Relaxed structures: FeCoP

Films of FeCoP with (001) faces were cut to different thicknesses. Each has the bulk's composition, and bare surfaces. Indices refer to the conventional cell of the ordered crystal (Pnma). The in-plane lattice was held at the bulk's, and all atoms relaxed.

The (001) surface of FeCoP (Pnma), 6.5 Å film, spin-polarized, relaxed in PBEsol (Quantum ESPRESSO):
12
Lattice="5.5965 0 0 0 3.4818 0 0 0 18.3592" pbc="T T F"
Fe 2.682 2.611 6.684
P 4.214 0.87 6.756
Co 0.805 0.87 7.166
Co 4.781 2.611 7.984
P 1.314 2.611 8.355
Fe 2.993 0.87 8.685
Fe 0.195 0.87 9.674
P 4.113 2.611 10.005
Co 1.983 2.611 10.375
Co 3.604 0.87 11.193
P 1.415 0.87 11.603
Fe 5.48 2.611 11.675

The (001) surface of FeCoP (Pnma), 9.7 Å film, spin-polarized, relaxed in PBEsol (Quantum ESPRESSO):
18
Lattice="5.5965 0 0 0 3.4818 0 0 0 21.5875" pbc="T T F"
Fe 2.732 2.611 6.69
P 4.265 0.87 6.754
Co 0.852 0.87 7.183
Co 4.832 2.611 7.99
P 1.357 2.611 8.347
Fe 3.057 0.87 8.669
Fe 0.158 0.87 9.72
P 4.178 2.611 10.019
Co 2.007 2.611 10.357
Co 3.589 0.87 11.231
P 1.418 0.87 11.568
Fe 5.439 2.611 11.868
Fe 2.54 2.611 12.919
P 4.24 0.87 13.24
Co 0.765 0.87 13.597
Co 4.744 2.611 14.405
P 1.331 2.611 14.833
Fe 2.865 0.87 14.898

The (001) surface of FeCoP (Pnma), 12.9 Å film, spin-polarized, relaxed in PBEsol (Quantum ESPRESSO):
24
Lattice="5.5965 0 0 0 3.4818 0 0 0 24.8159" pbc="T T F"
Fe 2.708 2.611 6.696
P 4.244 0.87 6.758
Co 0.831 0.87 7.186
Co 4.808 2.611 7.991
P 1.333 2.611 8.354
Fe 3.034 0.87 8.671
Fe 0.134 0.87 9.724
P 4.15 2.611 10.015
Co 1.984 2.611 10.367
Co 3.56 0.87 11.233
P 1.397 0.87 11.561
Fe 5.396 2.611 11.858
Fe 2.598 2.611 12.958
P 4.195 0.87 13.255
Co 0.761 0.87 13.583
Co 4.782 2.611 14.449
P 1.351 2.611 14.801
Fe 2.932 0.87 15.092
Fe 0.236 0.87 16.145
P 4.131 2.611 16.462
Co 2.01 2.611 16.824
Co 3.629 0.87 17.63
P 1.446 0.87 18.058
Fe 5.506 2.611 18.119
